Relaxed structures: Mg2Zn3S4Se

Biaxial strain was applied to Mg2Zn3S4Se in the (0001) plane. Positive strain is tensile. Indices refer to the conventional cell of the ordered crystal (R3m). The atoms and the rest of the lattice relaxed, so that the only stress is the imposed one.

Mg2Zn3S4Se (R3m), relaxed in PBEsol (VASP):
{"group": "R3m", "cell": {"a": 3.911, "c": 47.95}, "sites": [["Mg", "3a", 0, 0, 0.866], ["Mg", "3a", 0, 0, 0.9981], ["S", "3a", 0, 0, 0.314], ["S", "3a", 0, 0, 0.5152], ["S", "3a", 0, 0, 0.7852], ["S", "3a", 0, 0, 0.9172], ["Se", "3a", 0, 0, 0.0519], ["Zn", "3a", 0, 0, 0.2656], ["Zn", "3a", 0, 0, 0.4667], ["Zn", "3a", 0, 0, 0.7369]]}

Mg2Zn3S4Se (R3m), +1.5% biaxial strain in the (0001) plane, relaxed in PBEsol (VASP):
{"group": "Cm", "cell": {"a": 6.876, "b": 3.97, "c": 15.963, "beta": 98.26}, "sites": [["Mg", "2a", 0.3656, 0.5, 0.5968], ["Mg", "2a", 0.4976, 0.5, 0.9929], ["S", "2a", 0.0156, 0.5, 0.547], ["S", "2a", 0.2856, 0.5, 0.3564], ["S", "2a", 0.3144, 0, 0.9434], ["S", "2a", 0.4173, 0.5, 0.7523], ["Se", "2a", 0.0522, 0, 0.1562], ["Zn", "2a", 0.2365, 0.5, 0.2093], ["Zn", "2a", 0.2653, 0, 0.7962], ["Zn", "2a", 0.4667, 0, 0.3995]]}

Mg2Zn3S4Se (R3m), +3% biaxial strain in the (0001) plane, relaxed in PBEsol (VASP):
{"group": "Cm", "cell": {"a": 6.978, "b": 4.029, "c": 15.784, "beta": 98.47}, "sites": [["Mg", "2a", 0.0029, 0, 0.0087], ["Mg", "2a", 0.1348, 0, 0.4045], ["S", "2a", 0.0824, 0, 0.2469], ["S", "2a", 0.1851, 0.5, 0.0554], ["S", "2a", 0.2142, 0, 0.6426], ["S", "2a", 0.4838, 0, 0.4516], ["Se", "2a", 0.4477, 0.5, 0.8431], ["Zn", "2a", 0.0336, 0.5, 0.6008], ["Zn", "2a", 0.2349, 0.5, 0.2043], ["Zn", "2a", 0.2639, 0, 0.7919]]}

Mg2Zn3S4Se (R3m), +4.5% biaxial strain in the (0001) plane, relaxed in PBEsol (VASP):
{"group": "Cm", "cell": {"a": 7.079, "b": 4.087, "c": 15.602, "beta": 98.7}, "sites": [["Mg", "2a", 0.0035, 0, 0.0105], ["Mg", "2a", 0.1352, 0, 0.4059], ["S", "2a", 0.082, 0, 0.2461], ["S", "2a", 0.1847, 0.5, 0.0542], ["S", "2a", 0.2139, 0, 0.6417], ["S", "2a", 0.4833, 0, 0.45], ["Se", "2a", 0.4476, 0.5, 0.8426], ["Zn", "2a", 0.0337, 0.5, 0.601], ["Zn", "2a", 0.2349, 0.5, 0.2049], ["Zn", "2a", 0.2645, 0, 0.7931]]}

Mg2Zn3S4Se (R3m), +4.5% biaxial strain in the (0001) plane, other dimensions held, relaxed in PBEsol (VASP):
{"group": "Cm", "cell": {"a": 7.079, "b": 4.087, "c": 16.156, "beta": 98.39}, "sites": [["Mg", "2a", 0.0027, 0, 0.0082], ["Mg", "2a", 0.1347, 0, 0.4043], ["S", "2a", 0.0824, 0, 0.2475], ["S", "2a", 0.1853, 0.5, 0.0562], ["S", "2a", 0.2145, 0, 0.6433], ["S", "2a", 0.4841, 0, 0.4526], ["Se", "2a", 0.4478, 0.5, 0.843], ["Zn", "2a", 0.0335, 0.5, 0.6002], ["Zn", "2a", 0.2344, 0.5, 0.2035], ["Zn", "2a", 0.2639, 0, 0.7911]]}
